Y2Nb2CSi2 (C2/m)

Y2Nb2CSi2 was built from Y2Cr2CSi2 (C2/m) by replacing Cr by Nb.

Method
Structure relaxed by r2SCAN in the program VASP. Also run on that structure: OFR2 (VASP). Relaxed separately: PBEsol (Quantum ESPRESSO) and the machine-learned potential PET-OMat-S.

Computing times, on virtual CPUs of a shared Intel Xeon server
Method | k-points | One run
r2SCAN (VASP) | 12×12×7 | not given
r2SCAN (GPAW) | 12×12×7 | 14 min on 8 CPUs
PBEsol (Quantum ESPRESSO) | 12×12×7 | not given
OFR2 (VASP) | 12×12×7 | not given
PET-OMat-S | n/a | under 1 s on 1 CPU
PBEsol+DMFT (w2dynamics) | 10×10×10 | not given
One run is the wall time to compute the 7-atom cell from scratch, at fixed geometry with those k-points, plus any analysis of its bands, orbitals and charges, which differs between methods. DMFT's k-points and times are for primitive cells, which can have fewer atoms, and one run covers its bands and all the iterations of its loop.

The formation energy's elemental references include diamond-cubic C. OFR2 is an orbital-free form of r2SCAN, made for metals, which takes the density's Laplacian in place of the kinetic energy density. The density of states is a broadened average over interpolated bands, and can be 20% or more from the value at the Fermi level itself.

Structure
data_Y2Nb2CSi2
_symmetry_space_group_name_H-M 'C2/m'
_symmetry_Int_Tables_number 12
_cell_length_a 11.463
_cell_length_b 3.892
_cell_length_c 7.222
_cell_angle_alpha 90
_cell_angle_beta 125.08
_cell_angle_gamma 90
loop_
_atom_site_label
_atom_site_fract_x
_atom_site_fract_y
_atom_site_fract_z
C1 0 0 0
Si1 0.1275 0 0.6564
Nb1 0.2078 0 0.0908
Y1 0.5654 0 0.2881

Stability
At 0 K, PET-OMat-S finds no imaginary vibration in a supercell of 56 atoms.

Properties
Method | Formation energy (eV/atom) | Volume per atom (Å³) | Bulk modulus (GPa) | Density of states at E_F (states/eV per atom)
r2SCAN | −0.693 | 18.83 | n/a | 0.57
PBEsol | −0.625 | 18.24 | n/a | 0.69
PET-OMat-S | −0.626 | 18.85 | 121 | n/a
OFR2 | n/a | n/a | n/a | 0.64

It has no band gap in r2SCAN, and the states at the Fermi level are mainly Nb d and Y d. Dynamical mean-field theory (PBEsol+DMFT in w2dynamics; U = 3 eV and J = 0.48 eV on Nb d) describes the paramagnet at 600 K. Such results depend on U and J. The paramagnet is a Fermi liquid. It has a mass enhancement of 1.1 and no large unscreened d moment.